Relaxed structures: In2SnSTe2

In In2SnSTe2, every In atom was replaced by K, Ag or Au. Each began in the structure of In2SnSTe2, and the atoms and the lattice relaxed within its symmetry.

In2SnSTe2 (P3m1), relaxed in PBEsol (our DFT code):
{"group": "P3m1", "cell": {"a": 4.283, "c": 10.319}, "sites": [["In", "1a", 0, 0, 0.3372], ["In", "1c", "2/3", "1/3", 0.6892], ["S", "1a", 0, 0, 0.8349], ["Sn", "1b", "1/3", "2/3", 0.9739], ["Te", "1b", "1/3", "2/3", 0.5033], ["Te", "1c", "2/3", "1/3", 0.1615]]}

In2SnSTe2 (P3m1), relaxed in SG4 (VASP):
{"group": "P3m1", "cell": {"a": 4.315, "c": 9.984}, "sites": [["In", "1a", 0, 0, 0.3371], ["In", "1c", "2/3", "1/3", 0.692], ["S", "1a", 0, 0, 0.8329], ["Sn", "1b", "1/3", "2/3", 0.9709], ["Te", "1b", "1/3", "2/3", 0.507], ["Te", "1c", "2/3", "1/3", 0.16]]}

In2SnSTe2 (P3m1), relaxed in optB88-vdW (VASP):
{"group": "P3m1", "cell": {"a": 4.353, "c": 10.78}, "sites": [["In", "1a", 0, 0, 0.3342], ["In", "1c", "2/3", "1/3", 0.6896], ["S", "1a", 0, 0, 0.8447], ["Sn", "1b", "1/3", "2/3", 0.9753], ["Te", "1b", "1/3", "2/3", 0.4893], ["Te", "1c", "2/3", "1/3", 0.167]]}

In2SnSTe2 (P3m1), relaxed in HISS (our DFT code):
{"group": "P3m1", "cell": {"a": 4.279, "c": 11.048}, "sites": [["In", "1a", 0, 0, 0.3291], ["In", "1c", "2/3", "1/3", 0.6909], ["S", "1a", 0, 0, 0.8551], ["Sn", "1b", "1/3", "2/3", 0.9786], ["Te", "1b", "1/3", "2/3", 0.4737], ["Te", "1c", "2/3", "1/3", 0.1727]]}

In2SnSTe2 (P3m1), relaxed in rev-vdW-DF2 (CP2K):
{"group": "P3m1", "cell": {"a": 4.365, "c": 10.773}, "sites": [["In", "1a", 0, 0, 0.3361], ["In", "1c", "2/3", "1/3", 0.6894], ["S", "1a", 0, 0, 0.8394], ["Sn", "1b", "1/3", "2/3", 0.9744], ["Te", "1b", "1/3", "2/3", 0.4918], ["Te", "1c", "2/3", "1/3", 0.169]]}

K2SnSTe2 (P3m1), unstable to distortion according to a learned potential, relaxed in SG4 (VASP):
{"group": "P3m1", "cell": {"a": 4.077, "c": 13.129}, "sites": [["K", "1a", 0, 0, 0.3201], ["K", "1c", "2/3", "1/3", 0.7028], ["S", "1a", 0, 0, 0.8705], ["Sn", "1b", "1/3", "2/3", 0.9807], ["Te", "1b", "1/3", "2/3", 0.5092], ["Te", "1c", "2/3", "1/3", 0.1167]]}

K2SnSTe2 (P3m1), unstable to distortion according to a learned potential, relaxed in optB88-vdW (VASP):
{"group": "P3m1", "cell": {"a": 4.174, "c": 13.055}, "sites": [["K", "1a", 0, 0, 0.3198], ["K", "1c", "2/3", "1/3", 0.7043], ["S", "1a", 0, 0, 0.8661], ["Sn", "1b", "1/3", "2/3", 0.9803], ["Te", "1b", "1/3", "2/3", 0.5095], ["Te", "1c", "2/3", "1/3", 0.12]]}

K2SnSTe2 (P3m1), unstable to distortion according to a learned potential, relaxed in r2SCAN (our DFT code):
{"group": "P3m1", "cell": {"a": 4.179, "c": 13.044}, "sites": [["K", "1a", 0, 0, 0.3214], ["K", "1c", "2/3", "1/3", 0.7025], ["S", "1a", 0, 0, 0.8706], ["Sn", "1b", "1/3", "2/3", 0.9803], ["Te", "1b", "1/3", "2/3", 0.5094], ["Te", "1c", "2/3", "1/3", 0.1158]]}

K2SnSTe2 (P3m1), unstable to distortion according to a learned potential, relaxed in HSE06 (our DFT code):
{"group": "P3m1", "cell": {"a": 4.154, "c": 13.123}, "sites": [["K", "1a", 0, 0, 0.322], ["K", "1c", "2/3", "1/3", 0.7016], ["S", "1a", 0, 0, 0.8723], ["Sn", "1b", "1/3", "2/3", 0.9806], ["Te", "1b", "1/3", "2/3", 0.5091], ["Te", "1c", "2/3", "1/3", 0.1144]]}

Ag2SnSTe2 (P3m1), relaxed in SG4 (VASP):
{"group": "P3m1", "cell": {"a": 4.013, "c": 9.912}, "sites": [["Ag", "1a", 0, 0, 0.3407], ["Ag", "1c", "2/3", "1/3", 0.6823], ["S", "1a", 0, 0, 0.8208], ["Sn", "1b", "1/3", "2/3", 0.9755], ["Te", "1b", "1/3", "2/3", 0.5102], ["Te", "1c", "2/3", "1/3", 0.1705]]}

Ag2SnSTe2 (P3m1), relaxed in optB88-vdW (VASP):
{"group": "P3m1", "cell": {"a": 4.108, "c": 10.167}, "sites": [["Ag", "1a", 0, 0, 0.3405], ["Ag", "1c", "2/3", "1/3", 0.6796], ["S", "1a", 0, 0, 0.8239], ["Sn", "1b", "1/3", "2/3", 0.9764], ["Te", "1b", "1/3", "2/3", 0.5095], ["Te", "1c", "2/3", "1/3", 0.1701]]}

Ag2SnSTe2 (P3m1), relaxed in HSE06 (our DFT code):
{"group": "P3m1", "cell": {"a": 4.023, "c": 10.435}, "sites": [["Ag", "1a", 0, 0, 0.3411], ["Ag", "1c", "2/3", "1/3", 0.6751], ["S", "1a", 0, 0, 0.8374], ["Sn", "1b", "1/3", "2/3", 0.9798], ["Te", "1b", "1/3", "2/3", 0.5081], ["Te", "1c", "2/3", "1/3", 0.1587]]}

Au2SnSTe2 (P3m1), unstable to distortion according to a learned potential, relaxed in SG4 (VASP):
{"group": "P3m1", "cell": {"a": 4.037, "c": 9.676}, "sites": [["Au", "1a", 0, 0, 0.3428], ["Au", "1c", "2/3", "1/3", 0.679], ["S", "1a", 0, 0, 0.8158], ["Sn", "1b", "1/3", "2/3", 0.9727], ["Te", "1b", "1/3", "2/3", 0.5118], ["Te", "1c", "2/3", "1/3", 0.1778]]}

Au2SnSTe2 (P3m1), unstable to distortion according to a learned potential, relaxed in optB88-vdW (VASP):
{"group": "P3m1", "cell": {"a": 4.127, "c": 9.965}, "sites": [["Au", "1a", 0, 0, 0.3426], ["Au", "1c", "2/3", "1/3", 0.6742], ["S", "1a", 0, 0, 0.821], ["Sn", "1b", "1/3", "2/3", 0.9736], ["Te", "1b", "1/3", "2/3", 0.5105], ["Te", "1c", "2/3", "1/3", 0.1781]]}

Au2SnSTe2 (P3m1), unstable to distortion according to a learned potential, relaxed in r2SCAN (our DFT code):
{"group": "P3m1", "cell": {"a": 4.089, "c": 9.883}, "sites": [["Au", "1a", 0, 0, 0.3422], ["Au", "1c", "2/3", "1/3", 0.673], ["S", "1a", 0, 0, 0.8236], ["Sn", "1b", "1/3", "2/3", 0.9753], ["Te", "1b", "1/3", "2/3", 0.5101], ["Te", "1c", "2/3", "1/3", 0.1759]]}

Au2SnSTe2 (P3m1), unstable to distortion according to a learned potential, relaxed in HISS (our DFT code):
{"group": "P3m1", "cell": {"a": 4.068, "c": 9.86}, "sites": [["Au", "1a", 0, 0, 0.3403], ["Au", "1c", "2/3", "1/3", 0.6737], ["S", "1a", 0, 0, 0.8261], ["Sn", "1b", "1/3", "2/3", 0.9757], ["Te", "1b", "1/3", "2/3", 0.5086], ["Te", "1c", "2/3", "1/3", 0.1756]]}

Au2SnSTe2 (P3m1), unstable to distortion according to a learned potential, relaxed in HSE06 (our DFT code):
{"group": "P3m1", "cell": {"a": 4.081, "c": 9.843}, "sites": [["Au", "1a", 0, 0, 0.3411], ["Au", "1c", "2/3", "1/3", 0.6748], ["S", "1a", 0, 0, 0.823], ["Sn", "1b", "1/3", "2/3", 0.9748], ["Te", "1b", "1/3", "2/3", 0.5094], ["Te", "1c", "2/3", "1/3", 0.177]]}

Au2SnSTe2 (P3m1), unstable to distortion according to a learned potential, relaxed in rev-vdW-DF2 (CP2K):
{"group": "P3m1", "cell": {"a": 4.135, "c": 9.973}, "sites": [["Au", "1a", 0, 0, 0.3441], ["Au", "1c", "2/3", "1/3", 0.6773], ["S", "1a", 0, 0, 0.8132], ["Sn", "1b", "1/3", "2/3", 0.9719], ["Te", "1b", "1/3", "2/3", 0.5115], ["Te", "1c", "2/3", "1/3", 0.182]]}

Au2SnSTe2 (P3m1), held on the lattice of In2SnSTe2, relaxed in PBEsol (our DFT code) (doubtful: a control may not isolate what it is meant to, or may not be quite as described):
{"group": "P3m1", "cell": {"a": 4.283, "c": 10.321}, "sites": [["Au", "1a", 0, 0, 0.347], ["Au", "1c", "2/3", "1/3", 0.6568], ["S", "1a", 0, 0, 0.8222], ["Sn", "1b", "1/3", "2/3", 0.9544], ["Te", "1b", "1/3", "2/3", 0.5079], ["Te", "1c", "2/3", "1/3", 0.2116]]}

Au2SnSTe2 (P3m1), held on the lattice of In2SnSTe2, relaxed in SG4 (VASP) (doubtful: a control may not isolate what it is meant to, or may not be quite as described):
{"group": "P3m1", "cell": {"a": 4.314, "c": 9.988}, "sites": [["Au", "1a", 0, 0, 0.3446], ["Au", "1c", "2/3", "1/3", 0.6622], ["S", "1a", 0, 0, 0.8212], ["Sn", "1b", "1/3", "2/3", 0.9589], ["Te", "1b", "1/3", "2/3", 0.5088], ["Te", "1c", "2/3", "1/3", 0.2043]]}

Au2SnSTe2 (P3m1), held on the lattice of In2SnSTe2, relaxed in optB88-vdW (VASP) (doubtful: a control may not isolate what it is meant to, or may not be quite as described):
{"group": "P3m1", "cell": {"a": 4.353, "c": 10.781}, "sites": [["Au", "1a", 0, 0, 0.3474], ["Au", "1c", "2/3", "1/3", 0.6446], ["S", "1a", 0, 0, 0.8326], ["Sn", "1b", "1/3", "2/3", 0.9536], ["Te", "1b", "1/3", "2/3", 0.5051], ["Te", "1c", "2/3", "1/3", 0.2166]]}

Au2SnSTe2 (P3m1), held on the lattice of In2SnSTe2, relaxed in r2SCAN (our DFT code) (doubtful: this method may have relaxed the cell to another structure than the given one):
{"group": "P3m1", "cell": {"a": 4.328, "c": 10.618}, "sites": [["Au", "1a", 0, 0, 0.3242], ["Au", "1c", "2/3", "1/3", 0.5958], ["S", "1a", 0, 0, 0.887], ["Sn", "1b", "1/3", "2/3", 0.9985], ["Te", "1b", "1/3", "2/3", 0.4965], ["Te", "1c", "2/3", "1/3", 0.1979]]}
